Computed properties of MoZn3 (Pmm2)

MoZn3 was modelled from MoPd3 (Pmm2) by replacing Pd by Zn.

Our DFT code relaxed the cell in r2SCAN, with our DFT code's soft PAW datasets, plane waves to 500 eV, Gaussian smearing of 0.1 eV. A copy was also relaxed with PBEsol (our DFT code).

Computing times, on virtual CPUs of a shared Intel Xeon server
Method | k-points | One run
r2SCAN (our DFT code) | 13×8×8 | 2 min on 1 CPU
r2SCAN (VASP) | 13×8×8 | not given
PBEsol (our DFT code) | 13×8×8 | 74 s on 1 CPU
mBEEF (VASP) | 13×8×8 | not given
r2SCAN+rVV10 (our DFT code) | 13×8×8 | 74 s on 1 CPU
HISS (our DFT code) | 11×7×7 | 2.4 min on 2 CPUs
HSE06 (our DFT code) | 11×7×7 | 2.3 min on 2 CPUs
PBEsol+DMFT (w2dynamics) | 18×10×10 | not given
One run is the wall time to compute the 4-atom cell from scratch, at fixed geometry with those k-points, plus any analysis of its bands, orbitals and charges, which differs between methods. DMFT's k-points and times are for primitive cells, which can have fewer atoms, and one run covers its bands and all the iterations of its loop.

The plasma energy is the unscreened one, from the bands' slopes on the Fermi surface, which was sampled on a fine grid of its own, and not on the k-mesh. It is not the plasmon's energy, which is shifted by transitions between bands. Among metals that have been measured, Drude fits to optical data mostly come within 10% of such values for simple and noble metals. They are up to about 40% lower for transition metals and their compounds, and lower still for strongly correlated ones. The mean over directions is a root mean square. The product ρλ of resistivity and mean free path follows from the Fermi surface alone, which was sampled on a fine grid of its own, and not on the k-mesh. It assumes one mean free path λ for all electrons, and gives neither ρ nor λ by itself. The smaller it is, the less resistivity a thin film's or wire's surfaces add. As a guide to real films it is rough: among metals that have been measured, fits to resistivity against thickness match it for some, and are larger for most, at times tenfold. The mean over directions is a harmonic one.

Orthorhombic, Pmm2 (No. 25), with a = 2.734 Å, b = 4.413 Å, c = 4.811 Å
Mo 1a (0, 0, 0.991)
Zn 1b (0, 1/2, 0.308), 1c (1/2, 0, 0.490), 1d (1/2, 1/2, 0.833)

Method | Formation energy (eV/atom) | Volume per atom (Å³) | Drude plasma energy (mean over directions), in eV | Resistivity times mean free path, ρλ (mean over directions), in 10⁻¹⁶ Ω m²
r2SCAN | 0.133 | 14.51 | 3.79 | 18.0
PBEsol | 0.128 | 14.26 | 3.97 | 16.1

It has no band gap in r2SCAN, and the states at the Fermi level are mainly Mo d. It has none in HISS or HSE06 either. Dynamical mean-field theory (PBEsol+DMFT in w2dynamics; U = 3.2 eV and J = 0.53 eV on Mo d) describes the paramagnet at 600 K. Such results depend on U and J. The paramagnet is a Fermi liquid. It has a mass enhancement of 1.1 and no large unscreened d moment.

At 0 K, the machine-learned potential PET-OMAD-S finds no imaginary vibration in a supercell of 64 atoms. In r2SCAN it is unstable against its elements.